Relaxed structures: Hf3ZrN4

In Hf3ZrN4, one N atom in 16 (next to 4 Hf and 2 Zr) was replaced by C, O or S. All runs used one cell of 32 atoms, in which the atoms and the lattice relaxed.

C substituting for N (next to 4 Hf and 2 Zr) in Hf3ZrN4 (Pm-3m), 1 in 16, relaxed in r2SCAN (VASP):
{"group": "I4/mmm", "cell": {"a": 9.077, "c": 9.078}, "sites": [["C", "2a", 0, 0, 0], ["Hf", "8f", 0.25, 0.25, 0.25], ["Hf", "8i", 0, 0.2476, 0], ["Hf", "8j", 0, 0.2504, 0.5], ["N", "2b", 0, 0, 0.5], ["N", "4c", 0, 0.5, 0], ["N", "8h", 0.2491, 0.2491, 0.5], ["N", "16n", 0, 0.2505, 0.2509], ["Zr", "4d", 0, 0.5, 0.25], ["Zr", "4e", 0, 0, 0.248]]}

C substituting for N (next to 4 Hf and 2 Zr) in Hf3ZrN4 (Pm-3m), 1 in 16, relaxed in PBEsol (VASP):
{"group": "I4/mmm", "cell": {"a": 9.028, "c": 9.028}, "sites": [["C", "2a", 0, 0, 0], ["Hf", "8f", 0.25, 0.25, 0.25], ["Hf", "8i", 0, 0.2485, 0], ["Hf", "8j", 0, 0.2502, 0.5], ["N", "2b", 0, 0, 0.5], ["N", "4c", 0, 0.5, 0], ["N", "8h", 0.2493, 0.2493, 0.5], ["N", "16n", 0, 0.2504, 0.2506], ["Zr", "4d", 0, 0.5, 0.25], ["Zr", "4e", 0, 0, 0.2487]]}

O substituting for N (next to 4 Hf and 2 Zr) in Hf3ZrN4 (Pm-3m), 1 in 16, relaxed in r2SCAN (VASP):
{"group": "I4/mmm", "cell": {"a": 9.071, "c": 9.063}, "sites": [["Hf", "8f", 0.25, 0.25, 0.25], ["Hf", "8i", 0, 0.2618, 0], ["Hf", "8j", 0, 0.2496, 0.5], ["N", "2b", 0, 0, 0.5], ["N", "4c", 0, 0.5, 0], ["N", "8h", 0.248, 0.248, 0], ["N", "16n", 0, 0.2482, 0.2478], ["O", "2a", 0, 0, 0], ["Zr", "4d", 0, 0.5, 0.25], ["Zr", "4e", 0, 0, 0.2597]]}

O substituting for N (next to 4 Hf and 2 Zr) in Hf3ZrN4 (Pm-3m), 1 in 16, relaxed in PBEsol (VASP):
{"group": "I4/mmm", "cell": {"a": 9.019, "c": 9.013}, "sites": [["Hf", "8f", 0.25, 0.25, 0.25], ["Hf", "8i", 0, 0.2601, 0], ["Hf", "8j", 0, 0.2497, 0.5], ["N", "2b", 0, 0, 0.5], ["N", "4c", 0, 0.5, 0], ["N", "8h", 0.2486, 0.2486, 0], ["N", "16n", 0, 0.2488, 0.2485], ["O", "2a", 0, 0, 0], ["Zr", "4d", 0, 0.5, 0.25], ["Zr", "4e", 0, 0, 0.2584]]}

S substituting for N (next to 4 Hf and 2 Zr) in Hf3ZrN4 (Pm-3m), 1 in 16, relaxed in r2SCAN (VASP):
{"group": "I4/mmm", "cell": {"a": 9.155, "c": 9.157}, "sites": [["Hf", "8f", 0.25, 0.25, 0.25], ["Hf", "8i", 0, 0.2696, 0], ["Hf", "8j", 0, 0.2499, 0.5], ["N", "2b", 0, 0, 0.5], ["N", "4c", 0, 0.5, 0], ["N", "8h", 0.25, 0.25, 0], ["N", "16n", 0, 0.2498, 0.2497], ["S", "2a", 0, 0, 0], ["Zr", "4d", 0, 0.5, 0.25], ["Zr", "4e", 0, 0, 0.2689]]}

S substituting for N (next to 4 Hf and 2 Zr) in Hf3ZrN4 (Pm-3m), 1 in 16, relaxed in PBEsol (VASP):
{"group": "I4/mmm", "cell": {"a": 9.103, "c": 9.104}, "sites": [["Hf", "8f", 0.25, 0.25, 0.25], ["Hf", "8i", 0, 0.2682, 0], ["Hf", "8j", 0, 0.2498, 0.5], ["N", "2b", 0, 0, 0.5], ["N", "4c", 0, 0.5, 0], ["N", "8h", 0.2497, 0.2497, 0.5], ["N", "16n", 0, 0.2502, 0.25], ["S", "2a", 0, 0, 0], ["Zr", "4d", 0, 0.5, 0.25], ["Zr", "4e", 0, 0, 0.2676]]}
